W3Co3Al2 (R32)

W3Co3Al2 was modelled from Mo3Co3Al2 (R32; itself made from Mo3Al by substitution) by replacing Mo by W.

How was it computed?
Structure relaxed by r2SCAN in our DFT code. Relaxed separately: the hybrid HSE06 (our DFT code) and PBEsol (our DFT code).

Computing times, on virtual CPUs of a shared AMD EPYC server
Method | k-points | One run
r2SCAN (our DFT code) | 8×8×8 | 90 s on 1 CPU
r2SCAN (VASP) | 8×8×8 | not given
PBEsol (our DFT code) | 8×8×8 | 61 s on 1 CPU
r2SCAN (our DFT code, second run) | 8×8×8 | 65 s on 1 CPU
HSE06 (our DFT code) | 7×7×7 | 2.8 min on 6 CPUs
One run is the wall time to compute the 8-atom cell from scratch, at fixed geometry with those k-points, plus any analysis of its bands, orbitals and charges, which differs between methods.

The properties listed below are for a state with no moment on Co. HSE06 tends to make a metal's bands too wide and its moments too large, so a GGA is often nearer to measurement. The density of states is a broadened average over interpolated bands, and can be 20% or more from the value at the Fermi level itself.

What does the calculation predict?
Property | Method and value
Formation energy (eV/atom) | r2SCAN gives 0.102, HSE06 gives 0.328, PBEsol gives −0.018
Volume per atom (Å³) | r2SCAN gives 13.35, HSE06 gives 13.22, PBEsol gives 13.25
Density of states at E_F (states/eV per atom) | r2SCAN gives 0.82, HSE06 gives 0.61, PBEsol gives 0.83

It has no band gap in r2SCAN, and the states at the Fermi level are mainly Co d and W d. It has none in HSE06 either. The force field EAM disagrees on the volume per atom, giving 14.92 Å³.

What is known of its stability?
At 0 K, the machine-learned potential MACE-MPA-0 finds it unstable, with imaginary vibration at the zone centre (down to 48i cm⁻¹). In r2SCAN it is unstable against its elements.

Where are the atoms?
The crystal is trigonal (R32). Its primitive cell in POSCAR format:
W3Co3Al2
1.0
3.4832 2.011 2.5414
-3.4832 2.011 2.5414
0 -4.0221 2.5414
Al Co W
2 3 3
Direct
0.1995 0.1995 0.1995
0.8005 0.8005 0.8005
0.7039 0 0.2961
0 0.2961 0.7039
0.2961 0.7039 0
0.733 0.5 0.267
0.5 0.267 0.733
0.267 0.733 0.5